BaSrZrMnO6 (F-43m)

BaSrZrMnO6 was built from Sr2ZrMnO6 (Fm-3m) by replacing 50% of the Sr by Ba in an ordered pattern.

Structure relaxed by HSE06 in our DFT code. Also run on that structure: r2SCAN+SOC (VASP). Relaxed separately: r2SCAN (our DFT code).

Computing times, on virtual CPUs of a shared AMD EPYC server
Method | k-points | One run
HSE06 (our DFT code) | 6×6×6 | 56 s on 6 CPUs
r2SCAN (our DFT code) | 6×6×6 | 57 s on 1 CPU
r2SCAN+SOC (VASP) | 6×6×6 | not given
mBJ (VASP) | 6×6×6 | not given
TASK (VASP) | 6×6×6 | not given
DD-RSH-CAM (VASP) | 3×3×3 | not given
PBEsol+DMFT (w2dynamics) | 12×12×12 | not given
One run is the wall time to compute the 10-atom cell from scratch, at fixed geometry with those k-points, plus any analysis of its bands, orbitals and charges, which differs between methods. One run of DD-RSH-CAM (VASP) leaves out the run for its permittivity. DMFT's k-points and times are for primitive cells, which can have fewer atoms, and one run covers its bands and all the iterations of its loop.

The formation energy's elemental references include antiferromagnetic fcc Mn. Bulk BaSrZrMnO6 was computed with parallel spins. At its relaxed geometry under PBEsol, the lower of two antiparallel starts ends about 40 meV per magnetic atom lower, so the moment, gap and stability given are not the ground state's.

data_BaSrZrMnO6
_symmetry_space_group_name_H-M 'F-43m'
_symmetry_Int_Tables_number 216
_cell_length_a 7.971
_cell_length_b 7.971
_cell_length_c 7.971
_cell_angle_alpha 90
_cell_angle_beta 90
_cell_angle_gamma 90
loop_
_atom_site_label
_atom_site_fract_x
_atom_site_fract_y
_atom_site_fract_z
O1 0 0 0.2392
Mn1 0 0 0
Ba1 0.25 0.25 0.75
Sr1 0.25 0.25 0.25
Zr1 0 0 0.5

Property | Method and value
Band gap (eV) | HSE06 gives 3.23, r2SCAN gives 2.24, r2SCAN+SOC gives 2.19
Formation energy (eV/atom) | HSE06 gives −2.837, r2SCAN gives −3.096
Spin moment per atom (μB) | HSE06 gives 0.30, r2SCAN gives 0.30, r2SCAN+SOC gives 0.30
Volume per atom (Å³) | HSE06 gives 12.66, r2SCAN gives 12.79

PBEsol in our DFT code disagrees on the band gap, giving 1.27 eV. All-electron WC in the program FLEUR disagrees on the band gap, giving 1.31 eV. Dynamical mean-field theory (PBEsol+DMFT in w2dynamics; U = 6.8 eV and J = 0.76 eV on Mn d; a static U of 8 eV on O p) describes the paramagnet at 600 K. Such results depend on U and J, and a gap is typically 0.6 eV off. The paramagnet is an insulator, whose states are 64% Mn d just below the gap and 78% just above. It has a gap of about 2.7 eV and unscreened d moments of up to 2.9 μB.

At 0 K, PBEsol in our DFT code finds no imaginary vibration at the zone centre. Its HSE06 energy of mixing from Sr2ZrMnO6 and Ba2ZrMnO6 in the Fm-3m structure is +6 meV/atom.